Li2ZrRh4Bi (R-3m)

The starting structure is that of LiRh2Bi (Fm-3m), with half of the Bi replaced by Zr in one ordered arrangement.

The geometry is from PBE (VASP, 520 eV cutoff) under symmetry constraints. Values from the machine-learned potential PET-OMAD-S follow a separate relaxation.

Computing times, on virtual CPUs of a shared server
Method | k-points | One run
PBE (VASP) | 10×10×10 | 2.1 min on 4 CPUs
LAK (VASP) | 10×10×10 | 93 s on 8 CPUs
PET-OMAD-S | n/a | under 1 s on 1 CPU
One run is the wall time to compute the 8-atom cell from scratch, at fixed geometry with those k-points, plus any analysis of its bands, orbitals and charges, which differs between methods.

The density of states is a broadened average over interpolated bands, and can be 20% or more from the value at the Fermi level itself.

The crystal is trigonal (R-3m). Its primitive cell in extended XYZ format, in Å:
8
Lattice="2.2277 3.8585 0 -2.2277 3.8585 0 0 -2.5724 7.2843" pbc="T T T"
Li 0 0 5.493
Li 0 5.145 1.791
Zr 0 0 0
Rh 0 2.572 6.367
Rh 0 2.572 0.917
Rh 0 0 2.696
Rh 0 5.145 4.588
Bi 0 2.572 3.642

At 0 K, PET-OMAD-S finds no imaginary vibration in a supercell of 32 atoms.

Property | Method and value
Formation energy (eV/atom) | PBE gives −0.471, PET-OMAD-S gives −0.478
Bulk modulus (GPa) | PET-OMAD-S gives 146
Density of states within 0.4 eV of E_F (states/eV per atom) | PBE gives 0.33